Crystal record: NiLi3 (P4/mmm)

NiLi3 was derived from NiAu3 (P4/mmm) by replacing Au by Li.

How was it computed?
The geometry is from PBEsol (our DFT code, 420 eV cutoff) under symmetry constraints. Values from the hybrid HSE06 (our DFT code) follow a separate relaxation.

Computing times, on virtual CPUs of a shared AMD EPYC server
Method | k-points | One run
PBEsol (our DFT code) | 13×13×5 | 10 s on 1 CPU
r2SCAN (our DFT code) | 13×13×5 | 16 s on 1 CPU
HSE06 (our DFT code) | 11×11×4 | 33 s on 2 CPUs
PBEsol+DMFT (w2dynamics) | 22×22×8 | not given
One run is the wall time to compute the 4-atom cell from scratch, at fixed geometry with those k-points, plus any analysis of its bands, orbitals and charges, which differs between methods. DMFT's k-points and times are for primitive cells, which can have fewer atoms, and one run covers its bands and all the iterations of its loop.

The cell's proportions changed by 28% as it relaxed. The properties listed below are for a state with no moment on Ni. The plasma energy is the unscreened one, from the bands' slopes on the Fermi surface, which was sampled on a fine grid of its own, and not on the k-mesh. It is not the plasmon's energy, which is shifted by transitions between bands. Among metals that have been measured, Drude fits to optical data mostly come within 10% of such values for simple and noble metals. They are up to about 40% lower for transition metals and their compounds, and lower still for strongly correlated ones. The mean over directions is a root mean square, and can be far from the value in any one direction: here the values in the basal plane and along c differ by a factor of up to 1.5. The product ρλ of resistivity and mean free path follows from the Fermi surface alone, which was sampled on a fine grid of its own, and not on the k-mesh. It assumes one mean free path λ for all electrons, and gives neither ρ nor λ by itself. The smaller it is, the less resistivity a thin film's or wire's surfaces add. As a guide to real films it is rough: among metals that have been measured, fits to resistivity against thickness match it for some, and are larger for most, at times tenfold. The mean over directions is a harmonic one, and can be far from the value in any one direction: here the values in the basal plane and along c differ by a factor of up to 2.5. HSE06 tends to make a metal's bands too wide and its moments too large, so a GGA is often nearer to measurement.

Where are the atoms?
data_NiLi3
_symmetry_space_group_name_H-M 'P4/mmm'
_symmetry_Int_Tables_number 123
_cell_length_a 2.598
_cell_length_b 2.598
_cell_length_c 8.425
_cell_angle_alpha 90
_cell_angle_beta 90
_cell_angle_gamma 90
loop_
_atom_site_label
_atom_site_fract_x
_atom_site_fract_y
_atom_site_fract_z
Ni1 0 0 0
Li1 0 0 0.5
Li2 0.5 0.5 0.2053

What does the calculation predict?
Property | PBEsol | HSE06
Formation energy (eV/atom) | 0.089 | 0.083
Volume per atom (Å³) | 14.22 | 14.81
Drude plasma energy (mean over directions), in eV | 5.74 | n/a
Resistivity times mean free path, ρλ (mean over directions), in 10⁻¹⁶ Ω m² | 9.26 | n/a

It has no band gap in PBEsol. It has none in HSE06 either. Dynamical mean-field theory (PBEsol+DMFT in w2dynamics; U = 8.5 eV and J = 0.93 eV on Ni d) describes the paramagnet at 600 K. Such results depend on U and J. The paramagnet is a Fermi liquid. It has a mass enhancement of 1.5 and no large unscreened d moment.

What is known of its stability?
At 0 K, PBEsol finds an imaginary vibration in a supercell of 200 atoms, which may only come from too few k-points, though PBEsol in the program VASP finds no imaginary vibration at the zone centre. In PBEsol it is unstable against its elements.